Relaxed structures: Rb3OI

In Rb3OI, one I atom in 8 was replaced by S or Se. All runs used one cell of 40 atoms, in which the atoms and the lattice relaxed.

Rb3OI (Pm-3m), relaxed in HSE06 (VASP):
{"group": "Pm-3m", "cell": {"a": 5.607}, "sites": [["I", "1a", 0, 0, 0], ["O", "1b", 0.5, 0.5, 0.5], ["Rb", "3c", 0, 0.5, 0.5]]}

S substituting for I in Rb3OI (Pm-3m), 1 in 8, spin-polarized, relaxed in r2SCAN (our DFT code):
{"group": "Pm-3m", "cell": {"a": 11.074}, "sites": [["I", "1b", 0.5, 0.5, 0.5], ["I", "3c", 0, 0.5, 0.5], ["I", "3d", 0, 0, 0.5], ["O", "8g", 0.2503, 0.2503, 0.2503], ["Rb", "12i", 0, 0.236, 0.236], ["Rb", "12j", 0.248, 0.248, 0.5], ["S", "1a", 0, 0, 0]]}

S substituting for I in Rb3OI (Pm-3m), 1 in 8, spin-polarized, relaxed in PBEsol (our DFT code):
{"group": "Pm-3m", "cell": {"a": 10.966}, "sites": [["I", "1b", 0.5, 0.5, 0.5], ["I", "3c", 0, 0.5, 0.5], ["I", "3d", 0, 0, 0.5], ["O", "8g", 0.2503, 0.2503, 0.2503], ["Rb", "12i", 0, 0.2362, 0.2362], ["Rb", "12j", 0.2478, 0.2478, 0.5], ["S", "1a", 0, 0, 0]]}

S substituting for I in Rb3OI (Pm-3m), 1 in 8, spin-polarized, relaxed in r2SCAN+D4 (our DFT code):
{"group": "Pm-3m", "cell": {"a": 11.032}, "sites": [["I", "1b", 0.5, 0.5, 0.5], ["I", "3c", 0, 0.5, 0.5], ["I", "3d", 0, 0, 0.5], ["O", "8g", 0.2503, 0.2503, 0.2503], ["Rb", "12i", 0, 0.2361, 0.2361], ["Rb", "12j", 0.248, 0.248, 0.5], ["S", "1a", 0, 0, 0]]}

Se substituting for I in Rb3OI (Pm-3m), 1 in 8, spin-polarized, relaxed in r2SCAN (our DFT code):
{"group": "Pm-3m", "cell": {"a": 11.094}, "sites": [["I", "1b", 0.5, 0.5, 0.5], ["I", "3c", 0, 0.5, 0.5], ["I", "3d", 0, 0, 0.5], ["O", "8g", 0.2508, 0.2508, 0.2508], ["Rb", "12i", 0, 0.2384, 0.2384], ["Rb", "12j", 0.2482, 0.2482, 0.5], ["Se", "1a", 0, 0, 0]]}

Se substituting for I in Rb3OI (Pm-3m), 1 in 8, spin-polarized, relaxed in PBEsol (our DFT code):
{"group": "Pm-3m", "cell": {"a": 10.989}, "sites": [["I", "1b", 0.5, 0.5, 0.5], ["I", "3c", 0, 0.5, 0.5], ["I", "3d", 0, 0, 0.5], ["O", "8g", 0.2508, 0.2508, 0.2508], ["Rb", "12i", 0, 0.2385, 0.2385], ["Rb", "12j", 0.2481, 0.2481, 0.5], ["Se", "1a", 0, 0, 0]]}

Se substituting for I in Rb3OI (Pm-3m), 1 in 8, spin-polarized, relaxed in r2SCAN+D4 (our DFT code):
{"group": "Pm-3m", "cell": {"a": 11.053}, "sites": [["I", "1b", 0.5, 0.5, 0.5], ["I", "3c", 0, 0.5, 0.5], ["I", "3d", 0, 0, 0.5], ["O", "8g", 0.2508, 0.2508, 0.2508], ["Rb", "12i", 0, 0.2385, 0.2385], ["Rb", "12j", 0.2482, 0.2482, 0.5], ["Se", "1a", 0, 0, 0]]}
